Relaxed structures: NbCo

Films of NbCo with (001) faces were cut to different thicknesses. Each has the bulk's composition, and bare surfaces. The in-plane lattice was held at the bulk's, and all atoms relaxed.

The (001) surface of NbCo (Pnma), 5.0 Å film, relaxed in r2SCAN:
8
Lattice="5.654 0 0 0 3.9795 0 0 0 16.6258" pbc="T T F"
Nb 3.781 0.995 6.704
Co 5.321 2.985 6.787
Co 2.47 2.985 7.545
Nb 0.929 0.995 7.627
Nb 4.725 2.985 8.999
Co 3.184 0.995 9.081
Co 0.333 0.995 9.838
Nb 1.873 2.985 9.922

The (001) surface of NbCo (Pnma), 5.0 Å film, relaxed in PBEsol:
8
Lattice="5.6292 0 0 0 3.9606 0 0 0 16.6258" pbc="T T F"
Nb 3.773 0.99 6.717
Co 5.311 2.97 6.784
Co 2.457 2.97 7.546
Nb 0.924 0.99 7.632
Nb 4.705 2.97 8.994
Co 3.172 0.99 9.08
Co 0.318 0.99 9.842
Nb 1.856 2.97 9.909

The (001) surface of NbCo (Pnma), 7.5 Å film, relaxed in r2SCAN:
12
Lattice="5.654 0 0 0 3.9795 0 0 0 19.1204" pbc="T T F"
Nb 3.812 0.995 6.644
Co 5.401 2.985 6.814
Co 2.518 2.985 7.445
Nb 0.965 0.995 7.669
Co 3.149 0.995 8.983
Nb 4.648 2.985 9.006
Co 0.322 0.995 10.138
Nb 1.821 2.985 10.115
Nb 3.792 0.995 11.451
Co 5.345 2.985 11.675
Co 2.574 2.985 12.307
Nb 0.985 0.995 12.477

The (001) surface of NbCo (Pnma), 7.5 Å film, relaxed in PBEsol:
12
Lattice="5.6292 0 0 0 3.9606 0 0 0 19.1204" pbc="T T F"
Nb 3.801 0.99 6.667
Co 5.387 2.97 6.821
Co 2.508 2.97 7.463
Nb 0.954 0.99 7.68
Co 3.126 0.99 8.991
Nb 4.627 2.97 9.013
Co 0.311 0.99 10.129
Nb 1.813 2.97 10.107
Nb 3.769 0.99 11.441
Co 5.323 2.97 11.658
Co 2.572 2.97 12.299
Nb 0.986 0.99 12.454

The (001) surface of NbCo (Pnma), 10.0 Å film, relaxed in r2SCAN:
16
Lattice="5.654 0 0 0 3.9795 0 0 0 21.615" pbc="T T F"
Nb 3.69 0.995 6.643
Co 5.306 2.985 6.786
Co 2.412 2.985 7.42
Nb 0.868 0.995 7.686
Co 3.006 0.995 8.979
Nb 4.58 2.985 8.977
Co 0.365 0.995 10.089
Nb 1.817 2.985 10.16
Nb 3.837 0.995 11.455
Co 5.289 2.985 11.526
Nb 1.074 0.995 12.638
Co 2.648 2.985 12.636
Nb 4.786 2.985 13.929
Co 3.242 0.995 14.195
Co 0.348 0.995 14.829
Nb 1.964 2.985 14.972

The (001) surface of NbCo (Pnma), 10.0 Å film, relaxed in PBEsol:
16
Lattice="5.6292 0 0 0 3.9606 0 0 0 21.615" pbc="T T F"
Nb 3.698 0.99 6.675
Co 5.307 2.97 6.803
Co 2.416 2.97 7.445
Nb 0.876 0.99 7.702
Co 3.004 0.99 8.995
Nb 4.578 2.97 8.996
Co 0.354 0.99 10.09
Nb 1.818 2.97 10.161
Nb 3.811 0.99 11.454
Co 5.275 2.97 11.525
Nb 1.052 0.99 12.619
Co 2.625 2.97 12.62
Nb 4.753 2.97 13.913
Co 3.213 0.99 14.17
Co 0.322 0.99 14.812
Nb 1.931 2.97 14.94
